Relaxed structures: NbMo2Al8

Films of NbMo2Al8 with (100) faces were cut to different thicknesses. Each has the bulk's composition, and bare surfaces. Indices refer to the conventional cell of the ordered crystal (C2/m). The in-plane lattice was held at the bulk's, and all atoms relaxed.

NbMo2Al8 (C2/m), relaxed in PBEsol:
{"group": "C2/m", "cell": {"a": 9.269, "b": 3.665, "c": 10.009, "beta": 101.4}, "sites": [["Al", "4i", 0.0415, 0.5, 0.8173], ["Al", "4i", 0.1315, 0.5, 0.458], ["Al", "4i", 0.1883, 0, 0.2761], ["Al", "4i", 0.2288, 0.5, 0.0912], ["Mo", "4i", 0.0912, 0, 0.6519], ["Nb", "2a", 0, 0, 0]]}

The (100) surface of NbMo2Al8 (C2/m), 4.5 Å film, relaxed in r2SCAN:
11
Lattice="3.6808 0 0 0 10.0126 0 0 0 17.1576" pbc="T T F"
Al 0 8.609 6.695
Al 0 4.801 7.041
Al 1.84 6.731 7.065
Al 0 1.055 7.969
Mo 1.84 3.076 7.972
Nb 1.84 9.096 8.579
Mo 1.84 5.103 9.186
Al 0 7.124 9.189
Al 1.84 1.447 10.092
Al 0 3.378 10.116
Al 0 9.582 10.463

The (100) surface of NbMo2Al8 (C2/m), 4.5 Å film, relaxed in PBEsol:
11
Lattice="3.6654 0 0 0 10.0091 0 0 0 17.1576" pbc="T T F"
Al 0 8.622 6.689
Al 0 4.774 7.031
Al 1.833 6.728 7.058
Al 0 1.055 7.955
Mo 1.833 3.069 7.987
Nb 1.833 9.092 8.579
Mo 1.833 5.106 9.171
Al 0 7.121 9.203
Al 1.833 1.448 10.1
Al 0 3.402 10.127
Al 0 9.563 10.469

The (100) surface of NbMo2Al8 (C2/m), 9.1 Å film, relaxed in r2SCAN:
22
Lattice="3.6808 0 0 0 10.0126 0 0 0 21.7006" pbc="T T F"
Al 0 8.515 6.632
Al 1.84 6.678 7.029
Al 0 4.695 7.527
Al 0 1.008 7.927
Mo 1.84 2.801 7.899
Nb 1.84 9.096 8.516
Al 0 7.206 9.081
Mo 1.84 5.44 9.449
Al 0 3.37 9.814
Al 1.84 1.5 10.204
Al 0 9.598 10.594
Al 1.84 7.677 11.107
Al 0 5.761 11.496
Al 1.84 3.891 11.886
Mo 0 1.821 12.252
Al 1.84 0.055 12.619
Nb 0 8.178 13.184
Mo 0 4.461 13.802
Al 1.84 6.253 13.773
Al 1.84 2.566 14.174
Al 0 0.583 14.671
Al 1.84 8.759 15.068

The (100) surface of NbMo2Al8 (C2/m), 9.1 Å film, relaxed in PBEsol:
22
Lattice="3.6654 0 0 0 10.0091 0 0 0 21.7006" pbc="T T F"
Al 0 8.53 6.623
Al 1.833 6.678 7.017
Al 0 4.685 7.52
Al 0 1.014 7.875
Mo 1.833 2.81 7.934
Nb 1.833 9.1 8.517
Al 0 7.209 9.071
Mo 1.833 5.437 9.436
Al 0 3.374 9.827
Al 1.833 1.492 10.211
Al 0 9.594 10.593
Al 1.833 7.674 11.108
Al 0 5.767 11.489
Al 1.833 3.885 11.874
Mo 0 1.822 12.264
Al 1.833 0.05 12.63
Nb 0 8.168 13.183
Mo 0 4.449 13.767
Al 1.833 6.245 13.826
Al 1.833 2.574 14.18
Al 0 0.581 14.683
Al 1.833 8.738 15.078

The (100) surface of NbMo2Al8 (C2/m), 13.6 Å film, relaxed in r2SCAN:
33
Lattice="3.6808 0 0 0 10.0126 0 0 0 26.2436" pbc="T T F"
Al 0 8.487 6.637
Al 1.84 6.655 7.029
Al 0 4.666 7.557
Mo 1.84 2.791 7.911
Al 0 0.998 7.954
Nb 1.84 9.08 8.49
Al 0 7.198 9.093
Mo 1.84 5.409 9.444
Al 0 3.345 9.872
Al 1.84 1.484 10.232
Al 0 9.59 10.6
Al 1.84 7.689 11.075
Al 0 5.744 11.474
Al 1.84 3.829 11.96
Mo 0 1.778 12.251
Al 1.84 0.059 12.704
Nb 0 8.179 13.122
Al 1.84 6.286 13.539
Mo 0 4.567 13.993
Al 1.84 2.515 14.283
Al 0 0.601 14.77
Al 1.84 8.668 15.168
Al 0 6.767 15.644
Al 1.84 4.861 16.012
Al 0 2.999 16.372
Mo 1.84 0.935 16.8
Al 0 9.159 17.15
Nb 1.84 7.277 17.753
Mo 1.84 3.553 18.333
Al 0 5.347 18.29
Al 0 1.678 18.686
Al 1.84 9.702 19.215
Al 0 7.87 19.606

The (100) surface of NbMo2Al8 (C2/m), 13.6 Å film, relaxed in PBEsol:
33
Lattice="3.6654 0 0 0 10.0091 0 0 0 26.2436" pbc="T T F"
Al 0 8.501 6.624
Al 1.833 6.654 7.021
Al 0 4.656 7.557
Al 0 1.004 7.886
Mo 1.833 2.8 7.95
Nb 1.833 9.086 8.489
Al 0 7.2 9.077
Mo 1.833 5.409 9.441
Al 0 3.349 9.89
Al 1.833 1.477 10.233
Al 0 9.589 10.593
Al 1.833 7.689 11.072
Al 0 5.746 11.466
Al 1.833 3.829 11.967
Mo 0 1.78 12.258
Al 1.833 0.056 12.705
Nb 0 8.176 13.122
Al 1.833 6.287 13.539
Mo 0 4.562 13.986
Al 1.833 2.514 14.276
Al 0 0.596 14.777
Al 1.833 8.663 15.172
Al 0 6.763 15.65
Al 1.833 4.866 16.01
Al 0 2.994 16.354
Mo 1.833 0.933 16.803
Al 0 9.152 17.166
Nb 1.833 7.265 17.755
Mo 1.833 3.542 18.294
Al 0 5.338 18.358
Al 0 1.686 18.687
Al 1.833 9.697 19.222
Al 0 7.85 19.62
